Orthorhombic PrCo3Si2 from first principles

The starting structure is that of ErCo3Si2 (Imma), with Er replaced by Pr.

VASP relaxed the atoms and the lattice in PBE, with PBE PAW potentials (Si, Co, Pr_3), a 520 eV cutoff, Gaussian smearing of 0.1 eV and 6×6×6 k-points along the computed cell's own vectors. The spins are collinear and spin–orbit coupling is left out, so no moment has an orbital part. An atom's moment is the part within a sphere round it, so the atoms' moments needn't add up to the cell's.

Computing times, on virtual CPUs of a shared Intel Xeon server
Method | k-points | Work | Runs | Total CPU time
PBE (VASP) | 6×6×6 | 1 cell of 12 atoms, relaxed | 7 | 4 h
A total includes any relaxation, mostly from another method's geometry, and further runs for band edges, spin states, other properties or references, whose cells and meshes can differ.

The 4f electrons of Pr are frozen in the core, as in Pr³⁺, so no computed moment includes theirs. By Hund's rules the free ion has 3.2 μB, from spin and orbit together, and a crystal's field can lower that. The PBE formation energy is against the pure elements, each relaxed by the same method, and has no fitted corrections. In a test on known compounds, such values lay typically 0.05 eV per atom from measured enthalpies, and over 0.18 in one case of ten. It doesn't show whether the crystal is stable against other compounds.

Net spin moment of the 12-atom cell, without the 4f electrons of Pr: PBE gives 0.00 μB
Formation energy: PBE gives −0.629 eV/atom
Volume: PBE gives 14.23 Å³ per atom

In PBE the state given has no atom with a moment of 0.1 μB or more, and no gap or one of under 0.1 eV. Its spins started with sizes of 2.5 μB on Co. The crystal was first relaxed from a start with parallel spins, and two other patterns of signs were then tried at that geometry. Both ended with much the same moments as the first. An order that wasn't tried may lie lower. The relaxation kept the symmetry of the atoms and their starting spins. Any distortions of under 0.02 Å were then averaged out.

The crystal is orthorhombic, Imma (No. 74), with a = 6.857 Å, b = 9.297 Å, c = 5.358 Å. These and the sites are of the conventional cell, and the computed one has 12 atoms.

Element | Site | Position | Spin moment in PBE, without the 4f electrons of Pr (μB)
Si | 8h | 0, 0.0795, 0.2042 | 0.00
Co | 4c | 1/4, 1/4, 1/4 | 0.00
Co | 8f | 0.2785, 0, 0 | 0.00
Pr | 4e | 0, 1/4, 0.7170 | 0.00